Relaxed structures: Sc2SnO2

In Sc2SnO2, a fraction x of the Sn atoms was replaced by Si. Every composition used one cell of 10 atoms with 2 of these sites, and the atoms and the lattice relaxed.

Sc2SnO2 (I4/mmm), relaxed in r2SCAN (our DFT code):
{"group": "I4/mmm", "cell": {"a": 3.578, "c": 13.318}, "sites": [["O", "4d", 0, 0.5, 0.25], ["Sc", "4e", 0, 0, 0.3261], ["Sn", "2a", 0, 0, 0]]}

Sc2SnO2 (I4/mmm), relaxed in PBEsol (our DFT code):
{"group": "I4/mmm", "cell": {"a": 3.556, "c": 13.156}, "sites": [["O", "4d", 0, 0.5, 0.25], ["Sc", "4e", 0, 0, 0.3268], ["Sn", "2a", 0, 0, 0]]}

Sc2SnO2 (I4/mmm), relaxed in optPBE-vdW (VASP):
{"group": "I4/mmm", "cell": {"a": 3.617, "c": 13.328}, "sites": [["O", "4d", 0, 0.5, 0.25], ["Sc", "4e", 0, 0, 0.3266], ["Sn", "2a", 0, 0, 0]]}

Sc2SnO2 (I4/mmm), relaxed in r2SCAN+rVV10 (our DFT code):
{"group": "I4/mmm", "cell": {"a": 3.568, "c": 13.242}, "sites": [["O", "4d", 0, 0.5, 0.25], ["Sc", "4e", 0, 0, 0.3267], ["Sn", "2a", 0, 0, 0]]}

Sc2SnO2 (I4/mmm), relaxed in HSE06 (our DFT code):
{"group": "I4/mmm", "cell": {"a": 3.573, "c": 13.348}, "sites": [["O", "4d", 0, 0.5, 0.25], ["Sc", "4e", 0, 0, 0.3254], ["Sn", "2a", 0, 0, 0]]}

Sc4SnSiO4 (Cmmm), unstable to distortion according to a learned potential, relaxed in PBEsol (our DFT code):
{"group": "Cmmm", "cell": {"a": 4.981, "b": 12.872, "c": 4.981}, "sites": [["O", "8m", 0.25, 0.25, 0.25], ["Sc", "4i", 0, 0.3297, 0], ["Sc", "4j", 0, 0.1701, 0.5], ["Si", "2a", 0, 0, 0], ["Sn", "2c", 0, 0.5, 0.5]]}

Sc4SnSiO4 (Cmmm), unstable to distortion according to a learned potential, relaxed in optPBE-vdW (VASP):
{"group": "Cmmm", "cell": {"a": 5.068, "b": 13.035, "c": 5.067}, "sites": [["O", "8m", 0.25, 0.25, 0.25], ["Sc", "4i", 0, 0.3296, 0], ["Sc", "4j", 0, 0.1703, 0.5], ["Si", "2a", 0, 0, 0], ["Sn", "2c", 0, 0.5, 0.5]]}

Sc4SnSiO4 (Cmmm), unstable to distortion according to a learned potential, relaxed in r2SCAN+rVV10 (our DFT code):
{"group": "Cmmm", "cell": {"a": 5.002, "b": 12.956, "c": 5.002}, "sites": [["O", "8m", 0.25, 0.25, 0.25], ["Sc", "4i", 0, 0.3294, 0], ["Sc", "4j", 0, 0.1705, 0.5], ["Si", "2a", 0, 0, 0], ["Sn", "2c", 0, 0.5, 0.5]]}

Sc4SnSiO4 (Cmmm), unstable to distortion according to a learned potential, relaxed in HSE06 (our DFT code):
{"group": "Cmmm", "cell": {"a": 5.008, "b": 13.045, "c": 5.009}, "sites": [["O", "8m", 0.25, 0.25, 0.2499], ["Sc", "4i", 0, 0.3283, 0], ["Sc", "4j", 0, 0.1717, 0.5], ["Si", "2a", 0, 0, 0], ["Sn", "2c", 0, 0.5, 0.5]]}

Sc2SiO2 (I4/mmm), relaxed in r2SCAN (our DFT code):
{"group": "I4/mmm", "cell": {"a": 3.516, "c": 12.686}, "sites": [["O", "4d", 0, 0.5, 0.25], ["Sc", "4e", 0, 0, 0.3322], ["Si", "2a", 0, 0, 0]]}

Sc2SiO2 (I4/mmm), relaxed in PBEsol (our DFT code):
{"group": "I4/mmm", "cell": {"a": 3.49, "c": 12.536}, "sites": [["O", "4d", 0, 0.5, 0.25], ["Sc", "4e", 0, 0, 0.3332], ["Si", "2a", 0, 0, 0]]}

Sc2SiO2 (I4/mmm), relaxed in r2SCAN+rVV10 (our DFT code):
{"group": "I4/mmm", "cell": {"a": 3.507, "c": 12.635}, "sites": [["O", "4d", 0, 0.5, 0.25], ["Sc", "4e", 0, 0, 0.3326], ["Si", "2a", 0, 0, 0]]}

Sc2SiO2 (I4/mmm), relaxed in HSE06 (our DFT code):
{"group": "I4/mmm", "cell": {"a": 3.511, "c": 12.698}, "sites": [["O", "4d", 0, 0.5, 0.25], ["Sc", "4e", 0, 0, 0.3315], ["Si", "2a", 0, 0, 0]]}
